Computed properties of Nd2HgSnO6 (P4/mmm)

This crystal was built from Nd2HgSiO6 (P4/mmm; itself made from NdAlO3 by substitution) by replacing Si by Sn.

Method
VASP relaxed the cell in PBEsol, with PBE PAW potentials (O, Sn_d, Nd, Hg), a 520 eV cutoff, Gaussian smearing of 0.1 eV. That geometry also served for MS2 (VASP). A copy was also relaxed with the machine-learned potential MACE-MPA-0.

Computing times, on virtual CPUs of a shared server
Method | k-points | One run
PBEsol (VASP) | 9×9×4 | 3.6 min on 12 CPUs
MS2 (VASP) | 9×9×4 | 19 min on 6 CPUs
MACE-MPA-0 | n/a | under 1 s on 1 CPU
One run is the wall time to compute the 10-atom cell from scratch, at fixed geometry with those k-points, plus any analysis of its bands, orbitals and charges, which differs between methods.

A machine-learned potential finds that this structure, once disturbed, distorts and gains at least 469 meV per atom. The density of states is a broadened average over interpolated bands, and can be 20% or more from the value at the Fermi level itself. PBEsol often misses the gap of magnetic compounds like this one. PBEsol: Without U the 4f levels lie too near the Fermi level. MS2: Without U the 4f levels lie too near the Fermi level. The spins were started parallel, and another order may lie lower.

Properties
Formation energy (eV/atom): PBEsol gives −1.826, MACE-MPA-0 gives −1.826
Spin moment per atom (μB): PBEsol gives 0.67, MS2 gives 0.66
Volume per atom (Å³): PBEsol gives 14.28, MACE-MPA-0 gives 14.81
Density of states at E_F (states/eV per atom): PBEsol gives 0.76, MS2 gives 0.52

It has no band gap in PBEsol, and the states at the Fermi level are mainly Nd f.

Stability
At 0 K, MACE-MPA-0 finds it unstable, with imaginary vibration at the zone centre (down to 256i cm⁻¹).

Structure
The crystal is tetragonal (P4/mmm). Its primitive cell in POSCAR format:
Nd2HgSnO6
1.0
4.0904 0 0
0 4.0904 0
0 0 8.5328
O Sn Nd Hg
6 1 2 1
Direct
0 0 0.2317
0 0.5 0
0.5 0 0
0 0 0.7683
0 0.5 0.5
0.5 0 0.5
0 0 0
0.5 0.5 0.2589
0.5 0.5 0.7411
0 0 0.5